Relaxed structures: Cu2HgSnS4

In Cu2HgSnS4, every S atom was replaced by O or Se. Each began in the structure of Cu2HgSnS4, and the atoms and the lattice relaxed within its symmetry.

Cu2HgSnS4 (I-42m), relaxed in PBE (VASP):
{"group": "I-42m", "cell": {"a": 5.645, "c": 11.061}, "sites": [["Cu", "4d", 0, 0.5, 0.25], ["Hg", "2a", 0, 0, 0], ["S", "8i", 0.2402, 0.2402, 0.6418], ["Sn", "2b", 0, 0, 0.5]]}

Cu2HgSnO4 (I-42m), spin-polarized, unstable to distortion according to a learned potential, relaxed in PBE (VASP):
{"group": "I-42m", "cell": {"a": 5.073, "c": 9.146}, "sites": [["Cu", "4d", 0, 0.5, 0.25], ["Hg", "2a", 0, 0, 0], ["O", "8i", 0.2227, 0.2227, 0.6371], ["Sn", "2b", 0, 0, 0.5]]}

Cu2HgSnSe4 (I-42m), relaxed in WC (SIESTA):
{"group": "I-42m", "cell": {"a": 5.89, "c": 11.47}, "sites": [["Cu", "4d", 0, 0.5, 0.25], ["Hg", "2a", 0, 0, 0], ["Se", "8i", 0.2461, 0.2461, 0.643], ["Sn", "2b", 0, 0, 0.5]]}

Cu2HgSnSe4 (I-42m), held on the lattice of Cu2HgSnS4, relaxed in PBE (VASP):
{"group": "I-42m", "cell": {"a": 5.645, "c": 11.06}, "sites": [["Cu", "4d", 0, 0.5, 0.25], ["Hg", "2a", 0, 0, 0], ["Se", "8i", 0.2448, 0.2448, 0.644], ["Sn", "2b", 0, 0, 0.5]]}

Cu2HgSnSe4 (I-42m), held on the lattice of Cu2HgSnS4, relaxed in WC (SIESTA):
{"group": "I-42m", "cell": {"a": 5.592, "c": 10.867}, "sites": [["Cu", "4d", 0, 0.5, 0.25], ["Hg", "2a", 0, 0, 0], ["Se", "8i", 0.2467, 0.2467, 0.6444], ["Sn", "2b", 0, 0, 0.5]]}
